Relaxed structures: BaMg2AgSi

In BaMg2AgSi, every Mg atom was replaced by Al, Zn or Cd. Each began in the structure of BaMg2AgSi, and the atoms and the lattice relaxed within its symmetry.

BaMg2AgSi (I4mm), relaxed in LDA (VASP):
{"group": "I4mm", "cell": {"a": 4.506, "c": 11.615}, "sites": [["Ag", "2a", 0, 0, 0.6161], ["Ba", "2a", 0, 0, 0.9999], ["Mg", "4b", 0, 0.5, 0.2614], ["Si", "2a", 0, 0, 0.3955]]}

BaMg2AgSi (I4mm), relaxed in SOGGA (VASP):
{"group": "I4mm", "cell": {"a": 4.535, "c": 11.759}, "sites": [["Ag", "2a", 0, 0, 0.6142], ["Ba", "2a", 0, 0, 0.9996], ["Mg", "4b", 0, 0.5, 0.2622], ["Si", "2a", 0, 0, 0.396]]}

BaMg2AgSi (I4mm), relaxed in HSE06 (our DFT code):
{"group": "I4mm", "cell": {"a": 4.56, "c": 12.222}, "sites": [["Ag", "2a", 0, 0, 0.6128], ["Ba", "2a", 0, 0, 0.9985], ["Mg", "4b", 0, 0.5, 0.2649], ["Si", "2a", 0, 0, 0.3931]]}

BaMg2AgSi (I4mm), relaxed in WC (SIESTA):
{"group": "I4mm", "cell": {"a": 4.558, "c": 11.852}, "sites": [["Ag", "2a", 0, 0, 0.6157], ["Ba", "2a", 0, 0, 0], ["Mg", "4b", 0, 0.5, 0.2614], ["Si", "2a", 0, 0, 0.3956]]}

BaAl2AgSi (I4mm), relaxed in PBEsol (our DFT code):
{"group": "I4mm", "cell": {"a": 4.347, "c": 11.367}, "sites": [["Ag", "2a", 0, 0, 0.628], ["Al", "4b", 0, 0.5, 0.2569], ["Ba", "2a", 0, 0, 0.998], ["Si", "2a", 0, 0, 0.3943]]}

BaAl2AgSi (I4mm), relaxed in SOGGA (VASP):
{"group": "I4mm", "cell": {"a": 4.325, "c": 11.332}, "sites": [["Ag", "2a", 0, 0, 0.6271], ["Al", "4b", 0, 0.5, 0.2572], ["Ba", "2a", 0, 0, 0.9976], ["Si", "2a", 0, 0, 0.3951]]}

BaAl2AgSi (I4mm), relaxed in r2SCAN+SOC (our DFT code):
{"group": "I4mm", "cell": {"a": 4.375, "c": 11.61}, "sites": [["Ag", "2a", 0, 0, 0.6296], ["Al", "4b", 0, 0.5, 0.2567], ["Ba", "2a", 0, 0, 0.0006], ["Si", "2a", 0, 0, 0.3906]]}

BaAl2AgSi (I4mm), relaxed in HSE06 (our DFT code):
{"group": "I4mm", "cell": {"a": 4.373, "c": 11.598}, "sites": [["Ag", "2a", 0, 0, 0.6276], ["Al", "4b", 0, 0.5, 0.2578], ["Ba", "2a", 0, 0, 0.9997], ["Si", "2a", 0, 0, 0.3913]]}

BaAl2AgSi (I4mm), relaxed in WC (SIESTA):
{"group": "I4mm", "cell": {"a": 4.363, "c": 11.427}, "sites": [["Ag", "2a", 0, 0, 0.6272], ["Al", "4b", 0, 0.5, 0.2572], ["Ba", "2a", 0, 0, 0.9991], ["Si", "2a", 0, 0, 0.3934]]}

BaZn2AgSi (I4mm), relaxed in PBEsol (our DFT code):
{"group": "I4mm", "cell": {"a": 4.359, "c": 10.997}, "sites": [["Ag", "2a", 0, 0, 0.6225], ["Ba", "2a", 0, 0, 0.0025], ["Si", "2a", 0, 0, 0.3828], ["Zn", "4b", 0, 0.5, 0.2632]]}

BaZn2AgSi (I4mm), relaxed in SOGGA (VASP):
{"group": "I4mm", "cell": {"a": 4.339, "c": 10.951}, "sites": [["Ag", "2a", 0, 0, 0.622], ["Ba", "2a", 0, 0, 0.0025], ["Si", "2a", 0, 0, 0.3831], ["Zn", "4b", 0, 0.5, 0.2633]]}

BaZn2AgSi (I4mm), relaxed in r2SCAN+SOC (our DFT code):
{"group": "I4mm", "cell": {"a": 4.39, "c": 11.237}, "sites": [["Ag", "2a", 0, 0, 0.6236], ["Ba", "2a", 0, 0, 0.0035], ["Si", "2a", 0, 0, 0.3803], ["Zn", "4b", 0, 0.5, 0.2634]]}

BaZn2AgSi (I4mm), relaxed in HSE06 (our DFT code):
{"group": "I4mm", "cell": {"a": 4.411, "c": 11.391}, "sites": [["Ag", "2a", 0, 0, 0.6203], ["Ba", "2a", 0, 0, 0.0011], ["Si", "2a", 0, 0, 0.3832], ["Zn", "4b", 0, 0.5, 0.2648]]}

BaZn2AgSi (I4mm), relaxed in WC (SIESTA):
{"group": "I4mm", "cell": {"a": 4.343, "c": 11.102}, "sites": [["Ag", "2a", 0, 0, 0.6237], ["Ba", "2a", 0, 0, 0.0023], ["Si", "2a", 0, 0, 0.3829], ["Zn", "4b", 0, 0.5, 0.2626]]}

BaCd2AgSi (I4mm), relaxed in PBEsol (our DFT code):
{"group": "I4mm", "cell": {"a": 4.536, "c": 11.57}, "sites": [["Ag", "2a", 0, 0, 0.6131], ["Ba", "2a", 0, 0, 0.003], ["Cd", "4b", 0, 0.5, 0.2619], ["Si", "2a", 0, 0, 0.3942]]}

BaCd2AgSi (I4mm), relaxed in LDA (VASP):
{"group": "I4mm", "cell": {"a": 4.494, "c": 11.419}, "sites": [["Ag", "2a", 0, 0, 0.6135], ["Ba", "2a", 0, 0, 0.0035], ["Cd", "4b", 0, 0.5, 0.2616], ["Si", "2a", 0, 0, 0.394]]}

BaCd2AgSi (I4mm), relaxed in SOGGA (VASP):
{"group": "I4mm", "cell": {"a": 4.514, "c": 11.546}, "sites": [["Ag", "2a", 0, 0, 0.6126], ["Ba", "2a", 0, 0, 0.003], ["Cd", "4b", 0, 0.5, 0.2621], ["Si", "2a", 0, 0, 0.3944]]}

BaCd2AgSi (I4mm), relaxed in r2SCAN+SOC (our DFT code):
{"group": "I4mm", "cell": {"a": 4.586, "c": 11.769}, "sites": [["Ag", "2a", 0, 0, 0.6133], ["Ba", "2a", 0, 0, 0.0035], ["Cd", "4b", 0, 0.5, 0.2619], ["Si", "2a", 0, 0, 0.3936]]}

BaCd2AgSi (I4mm), relaxed in HSE06 (our DFT code):
{"group": "I4mm", "cell": {"a": 4.585, "c": 11.971}, "sites": [["Ag", "2a", 0, 0, 0.6109], ["Ba", "2a", 0, 0, 0.0016], ["Cd", "4b", 0, 0.5, 0.2635], ["Si", "2a", 0, 0, 0.3947]]}

BaCd2AgSi (I4mm), relaxed in WC (SIESTA):
{"group": "I4mm", "cell": {"a": 4.542, "c": 11.597}, "sites": [["Ag", "2a", 0, 0, 0.6142], ["Ba", "2a", 0, 0, 0.0031], ["Cd", "4b", 0, 0.5, 0.2613], ["Si", "2a", 0, 0, 0.3942]]}

BaZn2AgSi (I4mm), held on the lattice of BaMg2AgSi, relaxed in r2SCAN (our DFT code):
{"group": "I4mm", "cell": {"a": 4.58, "c": 12.019}, "sites": [["Ag", "2a", 0, 0, 0.6321], ["Ba", "2a", 0, 0, 0.0018], ["Si", "2a", 0, 0, 0.3746], ["Zn", "4b", 0, 0.5, 0.2628]]}

BaZn2AgSi (I4mm), held on the lattice of BaMg2AgSi, relaxed in PBEsol (our DFT code):
{"group": "I4mm", "cell": {"a": 4.547, "c": 11.798}, "sites": [["Ag", "2a", 0, 0, 0.6276], ["Ba", "2a", 0, 0, 0.0007], ["Si", "2a", 0, 0, 0.3796], ["Zn", "4b", 0, 0.5, 0.2631]]}

BaZn2AgSi (I4mm), held on the lattice of BaMg2AgSi, relaxed in SOGGA (VASP):
{"group": "I4mm", "cell": {"a": 4.535, "c": 11.76}, "sites": [["Ag", "2a", 0, 0, 0.6266], ["Ba", "2a", 0, 0, 0.0004], ["Si", "2a", 0, 0, 0.3804], ["Zn", "4b", 0, 0.5, 0.2634]]}

BaZn2AgSi (I4mm), held on the lattice of BaMg2AgSi, relaxed in r2SCAN+SOC (our DFT code):
{"group": "I4mm", "cell": {"a": 4.58, "c": 12.008}, "sites": [["Ag", "2a", 0, 0, 0.6319], ["Ba", "2a", 0, 0, 0.0017], ["Si", "2a", 0, 0, 0.375], ["Zn", "4b", 0, 0.5, 0.2628]]}

BaZn2AgSi (I4mm), held on the lattice of BaMg2AgSi, relaxed in HSE06 (our DFT code):
{"group": "I4mm", "cell": {"a": 4.559, "c": 12.219}, "sites": [["Ag", "2a", 0, 0, 0.6244], ["Ba", "2a", 0, 0, 0.9984], ["Si", "2a", 0, 0, 0.3798], ["Zn", "4b", 0, 0.5, 0.2658]]}

BaZn2AgSi (I4mm), held on the lattice of BaMg2AgSi, relaxed in WC (SIESTA):
{"group": "I4mm", "cell": {"a": 4.558, "c": 11.852}, "sites": [["Ag", "2a", 0, 0, 0.6292], ["Ba", "2a", 0, 0, 0.0017], ["Si", "2a", 0, 0, 0.3793], ["Zn", "4b", 0, 0.5, 0.262]]}
